Relaxed structures: NiAl

One point defect at a time was put into NiAl: Al vacancy; O interstitial. The perfect cell has 36 atoms. Its lattice was held, and the atoms relaxed.

A neutral Al vacancy in NiAl (I41/amd), 36-atom cell, relaxed in r2SCAN:
{"group": "I-4m2", "cell": {"a": 10.407, "c": 7.893}, "sites": [["Al", "2b", 0, 0, 0.5], ["Al", "8g", 0.1668, 0.1668, 0], ["Al", "8h", 0.1654, 0.3346, 0.75], ["Al", "8i", 0, 0.1686, 0.2522], ["Al", "8i", 0, 0.3519, 0.4805], ["Ni", "2a", 0, 0, 0], ["Ni", "2d", 0, 0.5, 0.75], ["Ni", "8g", 0.1672, 0.1672, 0.5], ["Ni", "8h", 0.1672, 0.3328, 0.25], ["Ni", "8i", 0, 0.1646, 0.7453], ["Ni", "8i", 0, 0.3226, 0.9936]]}

A neutral Al vacancy in NiAl (I41/amd), 36-atom cell, relaxed in PBEsol:
{"group": "I-4m2", "cell": {"a": 10.4, "c": 7.893}, "sites": [["Al", "2b", 0, 0, 0.5], ["Al", "8g", 0.1669, 0.1669, 0], ["Al", "8h", 0.1651, 0.3349, 0.75], ["Al", "8i", 0, 0.1685, 0.2522], ["Al", "8i", 0, 0.3533, 0.4779], ["Ni", "2a", 0, 0, 0], ["Ni", "2d", 0, 0.5, 0.75], ["Ni", "8g", 0.1671, 0.1671, 0.5], ["Ni", "8h", 0.1674, 0.3326, 0.25], ["Ni", "8i", 0, 0.1645, 0.7454], ["Ni", "8i", 0, 0.3223, 0.9934]]}

A neutral O interstitial in NiAl (I41/amd), 36-atom cell, relaxed in r2SCAN:
37
Lattice="0 0 7.8932 5.2036 -5.2036 -3.9466 5.2036 5.2036 3.9466" pbc="T T T"
Ni 5.203 -3.669 -1.941
Ni 3.477 -3.415 0.031
Al 8.507 -1.754 0.036
Al 1.868 -1.635 -0.036
Ni 3.692 -0.033 0.016
Al 5.329 -1.852 0.085
Ni 6.858 0.06 0.08
Ni 6.862 -1.841 1.946
Al 5.326 0.062 1.94
Al 5.239 -3.642 2.019
Ni 3.691 -1.759 2.012
Al 8.505 -0.019 1.993
Ni 3.483 1.636 1.994
Ni 6.99 1.875 1.998
Al 1.875 -0.148 2.063
Ni 8.373 -1.953 3.821
Al 0.05 -0.044 3.82
Al 3.497 -3.454 3.993
Ni 5.378 -1.841 3.986
Ni 1.862 -1.681 3.97
Al 3.697 -0.052 3.97
Al 6.865 0.12 4.033
Ni 1.797 1.547 3.975
Ni 5.197 1.887 3.968
Ni 5.129 5.093 3.971
O 9.428 -0.884 4.958
Al 6.87 -1.901 5.886
Ni 5.375 0.054 5.934
Al 3.501 1.673 5.925
Al 6.928 1.981 5.946
Ni 5.128 3.54 5.948
Al 3.694 -1.737 5.953
Ni 1.864 -0.102 5.95
Ni 8.372 0.178 6.098
Al 1.735 1.44 7.922
Al 5.233 1.86 7.906
Al 5.248 3.473 10.045

A neutral O interstitial in NiAl (I41/amd), 36-atom cell, relaxed in PBEsol:
37
Lattice="0 0 7.8929 5.1998 -5.1998 -3.9465 5.1998 5.1998 3.9465" pbc="T T T"
Ni 5.201 -3.655 -1.941
Ni 3.481 -3.406 0.032
Al 8.509 -1.752 0.037
Al 1.857 -1.638 -0.035
Ni 3.683 -0.036 0.014
Al 5.331 -1.844 0.078
Ni 6.859 0.063 0.089
Ni 6.864 -1.842 1.937
Al 5.326 0.055 1.947
Al 5.231 -3.636 2.013
Ni 3.682 -1.757 2.013
Al 8.508 -0.019 1.993
Ni 3.485 1.628 1.992
Ni 6.988 1.869 2.003
Al 1.866 -0.145 2.062
Ni 8.366 -1.966 3.808
Al 0.048 -0.04 3.823
Al 3.498 -3.44 3.998
Ni 5.386 -1.831 3.984
Ni 1.846 -1.682 3.974
Al 3.687 -0.06 3.966
Al 6.88 0.121 4.038
Ni 1.801 1.551 3.97
Ni 5.193 1.874 3.967
Ni 5.123 5.094 3.972
O 9.392 -0.883 4.957
Al 6.886 -1.899 5.881
Ni 1.85 -0.101 5.946
Ni 5.382 0.045 5.936
Al 3.502 1.661 5.92
Ni 5.121 3.533 5.946
Al 3.685 -1.729 5.957
Al 6.917 1.981 5.951
Ni 8.366 0.194 6.11
Al 1.729 1.437 7.917
Al 5.223 1.856 7.912
Al 5.239 3.467 10.04
